Crystal record: HoCoPdSn3 (Pbcm)

The starting structure is that of CePd2Sn3 (Pbcm), with Ce replaced by Ho, and the Pd on one of its sites replaced by Co.

VASP relaxed the atoms and the lattice in PBE, with PBE PAW potentials (Co, Pd, Sn_d, Ho_3), a 520 eV cutoff, Gaussian smearing of 0.1 eV and 2×4×4 k-points along the computed cell's own vectors. The spins are collinear and spin–orbit coupling is left out, so no moment has an orbital part. An atom's moment is the part within a sphere round it, so the atoms' moments needn't add up to the cell's.

Computing times, on virtual CPUs of a shared server
Method | k-points | Work | Runs | Total CPU time
PBE (VASP) | 2×4×4 | 1 cell of 24 atoms, relaxed | 5 | 10 h
A total includes any relaxation, mostly from another method's geometry, and further runs for band edges, spin states, other properties or references, whose cells and meshes can differ.

The 4f electrons of Ho are frozen in the core, as in Ho³⁺, so no computed moment includes theirs. By Hund's rules the free ion has 10 μB, from spin and orbit together, and a crystal's field can lower that. The PBE formation energy is against the pure elements, each relaxed by the same method, and has no fitted corrections. In a test on known compounds, such values lay typically 0.05 eV per atom from measured enthalpies, and over 0.18 in one case of ten. It doesn't show whether the crystal is stable against other compounds.

Net spin moment of the 24-atom cell, without the 4f electrons of Ho: PBE gives 0.00 μB
Formation energy: PBE gives −0.457 eV/atom
Volume: PBE gives 21.03 Å³ per atom

In PBE the state given has no atom with a moment of 0.1 μB or more, and no gap or one of under 0.1 eV. Its spins started with sizes of 2.5 μB on Co. The crystal was first relaxed from a start with parallel spins, and two other patterns of signs were then tried at that geometry. Both ended with much the same moments as the first. An order that wasn't tried may lie lower. The relaxation kept the symmetry of the atoms and their starting spins. Any distortions of under 0.02 Å were then averaged out.

The crystal is orthorhombic (Pbcm). Its 24-atom cell in JSON:
{"lattice_angstrom": [[13.1512, 0.0, 0.0], [0.0, 6.3273, 0.0], [0.0, 0.0, 6.0661]], "species": ["Co", "Co", "Co", "Co", "Pd", "Pd", "Pd", "Pd", "Sn", "Sn", "Sn", "Sn", "Sn", "Sn", "Sn", "Sn", "Sn", "Sn", "Sn", "Sn", "Ho", "Ho", "Ho", "Ho"], "fractional": [[0.1017, 0.5117, 0.75], [0.8983, 0.4883, 0.25], [0.1017, 0.9883, 0.25], [0.8983, 0.0117, 0.75], [0.3985, 0.75, 0.5], [0.6015, 0.25, 0.0], [0.6015, 0.25, 0.5], [0.3985, 0.75, 0.0], [0.2875, 0.4722, 0.75], [0.7125, 0.5278, 0.25], [0.2875, 0.0278, 0.25], [0.7125, 0.9722, 0.75], [0.5653, 0.6093, 0.75], [0.4347, 0.3907, 0.25], [0.5653, 0.8907, 0.25], [0.4347, 0.1093, 0.75], [0.9919, 0.75, 0.5], [0.0081, 0.25, 0.0], [0.0081, 0.25, 0.5], [0.9919, 0.75, 0.0], [0.1883, 0.9595, 0.75], [0.8117, 0.0405, 0.25], [0.1883, 0.5405, 0.25], [0.8117, 0.4595, 0.75]]}

Spin moments in μB, without the 4f electrons of Ho, in the same order of atoms:
PBE: 0.00 0.00 0.00 0.00 0.00 0.00 0.00 0.00 0.00 0.00 0.00 0.00 0.00 0.00 0.00 0.00 0.00 0.00 0.00 0.00 0.00 0.00 0.00 0.00